Relaxed structures: Mo2S3Se

Sheets with different numbers of (001) layers were taken from layered Mo2S3Se, stacked as in the bulk. Indices refer to the conventional cell of the ordered crystal (Pm). On the hexagonal axes of the simpler crystal in which S and Se aren't told apart, (001) is of the type {0001}. Each sheet stands free in vacuum, and its atoms and in-plane lattice relaxed.

A sheet of Mo2S3Se (Pm), 1 layer, relaxed in r2SCAN+D3(BJ):
6
Lattice="5.5452 0 0 0 3.2041 0 0 0 16.3063" pbc="T T F"
Se 1.847 0 6.526
S 4.622 1.602 6.693
Mo 5.531 0 8.233
Mo 2.787 1.602 8.231
S 1.847 0 9.755
S 4.622 1.602 9.787

A sheet of Mo2S3Se (Pm), 1 layer, relaxed in rVV10:
6
Lattice="5.6183 0 0 0 3.2469 0 0 0 16.3063" pbc="T T F"
Se 1.871 0 6.494
S 4.683 1.623 6.673
Mo 5.603 0 8.235
Mo 2.824 1.623 8.234
S 1.872 0 9.777
S 4.684 1.623 9.812

A sheet of Mo2S3Se (Pm), 2 layers, relaxed in r2SCAN+D3(BJ):
12
Lattice="5.5448 0 0 0 3.2039 0 0 0 22.5992" pbc="T T F"
Se 1.847 0 6.525
S 4.622 1.602 6.693
Mo 5.531 0 8.233
Mo 2.786 1.602 8.229
S 1.85 0 9.755
S 4.62 1.602 9.783
Se 0.014 0 12.825
S 2.787 1.602 12.984
Mo 3.696 0 14.525
Mo 0.954 1.602 14.526
S 0.013 0 16.049
S 2.79 1.602 16.08

A sheet of Mo2S3Se (Pm), 2 layers, relaxed in rVV10:
12
Lattice="5.6228 0 0 0 3.2494 0 0 0 22.5992" pbc="T T F"
Se 1.872 0 6.477
S 4.686 1.625 6.657
Mo 5.608 0 8.218
Mo 2.825 1.625 8.215
S 1.875 0 9.762
S 4.684 1.625 9.792
Se 0.016 0 12.81
S 2.827 1.625 12.98
Mo 3.748 0 14.543
Mo 0.969 1.625 14.545
S 0.014 0 16.087
S 2.83 1.625 16.12

A sheet of Mo2S3Se (Pm), 4 layers, relaxed in r2SCAN+D3(BJ):
24
Lattice="5.5438 0 0 0 3.2032 0 0 0 35.1851" pbc="T T F"
Se 1.846 0 6.517
S 4.621 1.602 6.685
Mo 5.53 0 8.226
Mo 2.785 1.602 8.222
S 1.849 0 9.748
S 4.618 1.602 9.776
Se 0.014 0 12.823
S 2.788 1.602 12.983
Mo 3.697 0 14.524
Mo 0.954 1.602 14.522
S 0.016 0 16.048
S 2.787 1.602 16.075
Se 3.725 0 19.119
S 0.955 1.602 19.278
Mo 1.864 0 20.82
Mo 4.665 1.602 20.818
S 3.727 0 22.344
S 0.954 1.602 22.371
Se 1.892 0 25.418
S 4.664 1.602 25.577
Mo 0.03 0 27.118
Mo 2.832 1.602 27.119
S 1.891 0 28.643
S 4.667 1.602 28.673

A sheet of Mo2S3Se (Pm), 4 layers, relaxed in rVV10:
24
Lattice="5.6255 0 0 0 3.251 0 0 0 35.1851" pbc="T T F"
Se 1.872 0 6.46
S 4.688 1.626 6.639
Mo 5.61 0 8.2
Mo 2.826 1.626 8.196
S 1.876 0 9.742
S 4.686 1.626 9.772
Se 0.015 0 12.784
S 2.829 1.626 12.954
Mo 3.75 0 14.517
Mo 0.969 1.626 14.516
S 0.016 0 16.062
S 2.828 1.626 16.09
Se 3.78 0 19.097
S 0.969 1.626 19.267
Mo 1.89 0 20.83
Mo 4.734 1.626 20.83
S 3.782 0 22.375
S 0.968 1.626 22.404
Se 1.921 0 25.415
S 4.734 1.626 25.584
Mo 0.029 0 27.147
Mo 2.875 1.626 27.149
S 1.919 0 28.691
S 4.737 1.626 28.724
